Monoclinic CaYCuTe3 from first principles

The starting structure is a calculated one from the Alexandria database (agm005032602).

HSE06: hybrid DFT (our DFT code), gave the structure
r2SCAN: meta-GGA DFT (our DFT code), relaxed for itself
r2SCAN+rVV10+SOC: meta-GGA DFT (our DFT code), at the HSE06 geometry
PET-OMAD-S+D3(BJ): machine-learned potential, relaxed for itself

Computing times, on virtual CPUs of a shared AMD EPYC server
Method | k-points | One run
HSE06 (our DFT code) | 3×7×3 | 41 s on 6 CPUs
HSE06 (VASP) | 2×4×2 | not given
r2SCAN (our DFT code) | 3×7×3 | 88 s on 1 CPU
r2SCAN+rVV10+SOC (our DFT code) | 3×7×3 | 57 s on 4 CPUs
r2SCAN-L (VASP) | 3×7×3 | not given
HSE12s (our DFT code) | 2×4×2 | 75 s on 2 CPUs
PET-OMAD-S+D3(BJ) | n/a | under 1 s on 1 CPU
One run is the wall time to compute the 12-atom cell from scratch, at fixed geometry with those k-points, plus any analysis of its bands, orbitals and charges, which differs between methods. Semilocal runs correct the energies, forces and stresses of HSE06 (VASP) for a coarse k-mesh, and a single run's time leaves them out.

Property | HSE06 | r2SCAN | r2SCAN+rVV10+SOC | PET-OMAD-S+D3(BJ)
Band gap (eV) | 1.15 | 0.65 | 0.56 | n/a
Formation energy (eV/atom) | −1.373 | −1.355 | n/a | −1.146
Volume per atom (Å³) | 29.56 | 29.62 | n/a | 26.53
Bulk modulus (GPa) | n/a | n/a | n/a | 46
Harmonic-mean electron mass (m_e) | n/a | 0.379 | 0.374 | n/a
Harmonic-mean hole mass (m_e) | n/a | 0.51 | 0.44 | n/a

In HSE06 the gap is nearly direct; the valence edge is mainly Te p and Cu d; the conduction edge is mainly Y d. PBEsol in our DFT code disagrees on the band gap, giving 0.26 eV.

At 0 K, PBEsol in our DFT code finds no imaginary vibration at the zone centre.

Monoclinic, P21/m (No. 11), with a = 8.599 Å, b = 4.248 Å, c = 9.950 Å, β = 102.6°
Ca 2e (0.194, 3/4, 0.273)
Cu 2e (0.075, 3/4, 0.581)
Y 2e (0.323, 1/4, 0.831)
Te 2e (0.922, 1/4, 0.149), 2e (0.416, 1/4, 0.155), 2e (0.242, 1/4, 0.520)

Y has 6 Te at 3.03 to 3.14 Å.